Relaxed structures: Pd2CuSn

In Pd2CuSn, one Sn atom in 8 was replaced by Pb or Bi. All runs used one cell of 32 atoms, in which the atoms and the lattice relaxed.

Pd2CuSn (P4/mmm), relaxed in r2SCAN:
{"group": "P4/mmm", "cell": {"a": 4.028, "c": 3.786}, "sites": [["Cu", "1a", 0, 0, 0], ["Pd", "2e", 0, 0.5, 0.5], ["Sn", "1c", 0.5, 0.5, 0]]}

Pb substituting for Sn in Pd2CuSn (P4/mmm), 1 in 8, relaxed in r2SCAN:
{"group": "I4/mmm", "cell": {"a": 8.071, "c": 15.203}, "sites": [["Cu", "8f", 0.25, 0.25, 0.25], ["Cu", "8h", 0.2481, 0.2481, 0], ["Pb", "2b", 0, 0, 0.5], ["Pd", "16n", 0, 0.2493, 0.1246], ["Pd", "16n", 0, 0.253, 0.3723], ["Sn", "2a", 0, 0, 0], ["Sn", "4c", 0, 0.5, 0], ["Sn", "4d", 0, 0.5, 0.25], ["Sn", "4e", 0, 0, 0.2497]]}

Pb substituting for Sn in Pd2CuSn (P4/mmm), 1 in 8, relaxed in PBEsol:
{"group": "I4/mmm", "cell": {"a": 7.986, "c": 15.225}, "sites": [["Cu", "8f", 0.25, 0.25, 0.25], ["Cu", "8h", 0.2483, 0.2483, 0.5], ["Pb", "2a", 0, 0, 0], ["Pd", "16n", 0, 0.2493, 0.3753], ["Pd", "16n", 0, 0.2527, 0.1274], ["Sn", "2b", 0, 0, 0.5], ["Sn", "4c", 0, 0.5, 0], ["Sn", "4d", 0, 0.5, 0.25], ["Sn", "4e", 0, 0, 0.2502]]}

Bi substituting for Sn in Pd2CuSn (P4/mmm), 1 in 8, relaxed in r2SCAN:
{"group": "I4/mmm", "cell": {"a": 8.07, "c": 15.275}, "sites": [["Bi", "2b", 0, 0, 0.5], ["Cu", "8f", 0.25, 0.25, 0.25], ["Cu", "8h", 0.2479, 0.2479, 0], ["Pd", "16n", 0, 0.2492, 0.1242], ["Pd", "16n", 0, 0.2542, 0.3709], ["Sn", "2a", 0, 0, 0], ["Sn", "4c", 0, 0.5, 0], ["Sn", "4d", 0, 0.5, 0.25], ["Sn", "4e", 0, 0, 0.2491]]}

Bi substituting for Sn in Pd2CuSn (P4/mmm), 1 in 8, relaxed in PBEsol:
{"group": "I4/mmm", "cell": {"a": 7.96, "c": 15.377}, "sites": [["Bi", "2b", 0, 0, 0.5], ["Cu", "8f", 0.25, 0.25, 0.25], ["Cu", "8h", 0.2476, 0.2476, 0], ["Pd", "16n", 0, 0.2493, 0.1243], ["Pd", "16n", 0, 0.2537, 0.3716], ["Sn", "2a", 0, 0, 0], ["Sn", "4c", 0, 0.5, 0], ["Sn", "4d", 0, 0.5, 0.25], ["Sn", "4e", 0, 0, 0.2493]]}
